Computed properties of Zr3Mo3Bi2 (R32)

The starting structure is that of Nb3Sb (Pm-3n), with Sb replaced by Bi and Nb replaced by equal parts of Zr and Mo in one ordered arrangement.

How was it computed?
Structure relaxed by PBE in the program VASP. Also run on that structure: r2SCAN+SOC (our DFT code). Relaxed separately: the machine-learned potential PET-MAD-S 1.6.

Computing times, on virtual CPUs of a shared Intel Xeon (Granite Rapids) server
Method | k-points | One run
PBE (VASP) | 7×7×7 | not given
r2SCAN+SOC (our DFT code) | 7×7×7 | 6.3 min on 2 CPUs
PET-MAD-S 1.6 | n/a | under 1 s on 1 CPU
One run is the wall time to compute the 8-atom cell from scratch, at fixed geometry with those k-points, plus any analysis of its bands, orbitals and charges, which differs between methods.

The density of states is a broadened average over interpolated bands, and can be 20% or more from the value at the Fermi level itself.

What does the calculation predict?
Property | PBE | r2SCAN+SOC | PET-MAD-S 1.6
Formation energy (eV/atom) | 0.057 | n/a | −0.011
Volume per atom (Å³) | 19.93 | n/a | 19.58
Bulk modulus (GPa) | n/a | n/a | 147
Density of states at E_F (states/eV per atom) | 0.63 | 0.51 | n/a

It has no band gap in PBE, and the states at the Fermi level are mainly Mo d and Zr d.

What is known of its stability?
At 0 K, PET-MAD-S 1.6 finds no imaginary vibration in a supercell of 64 atoms. In PBE it is unstable against its elements.

Where are the atoms?
The crystal is trigonal (R32). Its primitive cell in POSCAR format:
Zr3Mo3Bi2
1.0
3.8306 -2.2116 3.1359
0 4.4232 3.1359
-3.8306 -2.2116 3.1359
Zr Mo Bi
3 3 2
Direct
0.7461 0 0.2539
0 0.2539 0.7461
0.2539 0.7461 0
0.7471 0.5 0.2529
0.5 0.2529 0.7471
0.2529 0.7471 0.5
0.2499 0.2499 0.2499
0.7501 0.7501 0.7501